Relaxed structures: TeO3

In TeO3, one O atom in 24 was replaced by N, F or Cl. All runs used one cell of 32 atoms, in which the atoms and the lattice relaxed.

N substituting for O in TeO3 (R-3c), 1 in 24, spin-polarized, relaxed in PBE (VASP):
32
Lattice="5.0519 2.9163 -4.4194 5.0519 -2.9163 4.4194 0 -5.8504 -4.4312" pbc="T T T"
O 5.965 -4.521 -5.547
O 3.211 -2.931 -5.514
O 5.967 -1.33 -5.533
Te 5.045 -5.834 -4.417
Te 7.572 -1.485 -4.43
Te 5.051 2.916 -4.418
O 6.64 -2.828 -3.374
O 1.611 -6.002 -3.339
O 6.64 -5.947 -3.273
O 4.342 -4.388 -3.323
O 9.43 -4.388 -3.323
O 1.611 -2.774 -3.308
O 4.117 -1.596 -3.313
O 6.88 -0.043 -3.281
O 4.122 1.603 -3.315
Te 7.572 -7.291 -2.217
Te 5.045 -2.941 -2.23
Te 7.575 1.451 -2.206
O 5.967 -7.446 -1.114
O 3.211 -5.844 -1.133
O 5.965 -4.254 -1.1
O 3.449 -3.071 -1.09
O 8.494 -3.065 -1.123
O 0.676 -1.463 -1.108
N 5.921 -1.463 -1.108
O 3.449 0.145 -1.125
O 8.494 0.14 -1.092
Te 7.575 -4.376 -0.01
O 4.122 -4.528 1.1
O 6.88 -2.882 1.066
O 4.117 -1.329 1.097
Te 5.051 -5.841 2.202

F substituting for O in TeO3 (R-3c), 1 in 24, relaxed in PBE (VASP):
32
Lattice="5.073 2.9317 -4.4364 5.073 -2.9317 4.4364 0 -5.9264 -4.478" pbc="T T T"
O 5.982 -4.631 -5.594
O 3.194 -2.975 -5.583
O 6.023 -1.341 -5.571
Te 2.542 -1.493 -4.46
Te 5.037 -5.846 -4.414
O 1.616 -6.092 -3.371
O 6.664 -6.063 -3.382
O 4.284 -4.445 -3.358
O 9.508 -4.445 -3.358
O 1.616 -2.798 -3.346
O 6.664 -2.826 -3.335
O 4.172 -1.651 -3.341
O 6.956 -0.032 -3.316
O 4.136 1.623 -3.332
Te 5.037 -3.043 -2.303
Te 0.007 -2.962 -2.24
Te 2.542 1.463 -2.22
O 6.023 -7.549 -1.146
O 3.194 -5.914 -1.134
O 5.982 -4.259 -1.123
O 3.501 -3.081 -1.115
O 8.545 -3.12 -1.132
O 0.657 -1.482 -1.119
F 5.762 -1.482 -1.119
O 3.501 0.117 -1.124
O 8.545 0.157 -1.107
Te 2.542 -4.426 -0.019
Te 0.007 -0.001 0.001
O 4.136 -4.586 1.093
O 6.956 -2.932 1.077
O 4.172 -1.312 1.102
Te 2.542 -1.47 2.221

Cl substituting for O in TeO3 (R-3c), 1 in 24, relaxed in PBE (VASP):
32
Lattice="5.0794 2.969 -4.4677 5.0794 -2.969 4.4677 0 -6.0234 -4.5241" pbc="T T T"
Te 2.53 -4.533 -6.741
O 5.978 -4.641 -5.639
O 3.185 -3.063 -5.592
O 6.02 -1.349 -5.622
Te 10.138 -6.016 -4.529
Te 2.531 -1.562 -4.476
Te 5.036 -5.88 -4.438
O 6.639 -2.942 -3.463
O 1.591 -6.189 -3.429
O 4.222 -4.518 -3.393
O 9.518 -4.518 -3.393
O 1.591 -2.846 -3.357
O 4.167 -1.737 -3.363
O 6.997 0.026 -3.429
O 4.081 1.672 -3.389
O 6.639 -6.093 -3.323
Te 2.531 -7.473 -2.31
Te 5.036 -3.155 -2.348
Te 10.138 -3.02 -2.257
O 6.02 -7.687 -1.164
O 3.185 -5.972 -1.194
O 5.978 -4.394 -1.148
O 3.531 -3.153 -1.123
O 8.544 -3.234 -1.132
O 0.578 -1.506 -1.131
Cl 6.286 -1.506 -1.131
O 3.531 0.142 -1.139
O 8.544 0.222 -1.131
Te 2.53 -4.502 -0.045
O 4.081 -4.684 1.127
O 4.167 -1.275 1.101
O 6.997 -3.037 1.167
